Computed properties of ZnCdGe2P2As2 (C2)

This crystal was built from CdGePAs (Cc) by rearranging the P and As atoms into a pattern of space group I212121, then replacing 50% of the Cd by Zn in an ordered pattern.

Method
GPAW relaxed the cell in PBEsol, with GPAW's PBE PAW data sets, plane waves to 550 eV, Gaussian smearing of 0.02 eV. A copy was also relaxed with the hybrid HSE06 (VASP), the machine-learned potential PET-OMAD-S and r2SCAN (GPAW).

Computing times, on virtual CPUs of a shared Intel Xeon server
Method | k-points | One run
PBEsol (GPAW) | 6×6×6 | 2.6 min on 6 CPUs
r2SCAN (GPAW) | 6×6×6 | 10 min on 8 CPUs
mTASK (VASP) | 6×6×6 | not given
r2SCANh (VASP) | 4×4×4 | not given
HSE06 (VASP) | 3×3×3 | not given
PET-OMAD-S | n/a | under 1 s on 1 CPU
One run is the wall time to compute the 8-atom cell from scratch, at fixed geometry with those k-points, plus any analysis of its bands, orbitals and charges, which differs between methods. Semilocal runs correct the energies, forces and stresses of HSE06 (VASP) for a coarse k-mesh, and a single run's time leaves them out.

The formation energy's elemental references include orthorhombic P. The HSE06 k-mesh is coarse, which can put its gap about 0.05 eV off.

Structure
Monoclinic, C2 (No. 5), with a = 8.005 Å, b = 11.074 Å, c = 5.641 Å, β = 134.6°
P 4c (0.231, 0.4955, 0.469)
As 4c (0.261, 0.7357, 0.005)
Ge 2a (0, 0.3686, 0), 2b (0, 0.6137, 1/2)
Zn 2b (0, 0.1066, 1/2)
Cd 2a (0, 0.8754, 0)

Zn has 2 As at 2.45 and 2 P at 2.38 Å; Cd has 2 As at 2.58 and 2 P at 2.52 Å; Ge has 2 As at 2.43 to 2.44 and 2 P at 2.35 to 2.37 Å.

Properties
Property | PBEsol | HSE06 | PET-OMAD-S | r2SCAN
Band gap (eV) | 0.45 | 1.33 | n/a | 0.87
Formation energy (eV/atom) | −0.111 | −0.191 | −0.108 | n/a
Volume per atom (Å³) | 22.27 | 22.60 | 22.22 | 22.45
Bulk modulus (GPa) | 72 | n/a | 68 | 73
Shear modulus (GPa) | 38 | n/a | 34 | 41
Debye temperature from elasticity (K) | 326 | n/a | 309 | 339

In PBEsol the gap is direct; the valence edge is mainly As p and P p.

Stability
At 0 K, PBEsol finds no imaginary vibration at the zone centre. Its PBEsol energy of mixing from CdGePAs and ZnGePAs in the C2 structure is +8 meV/atom.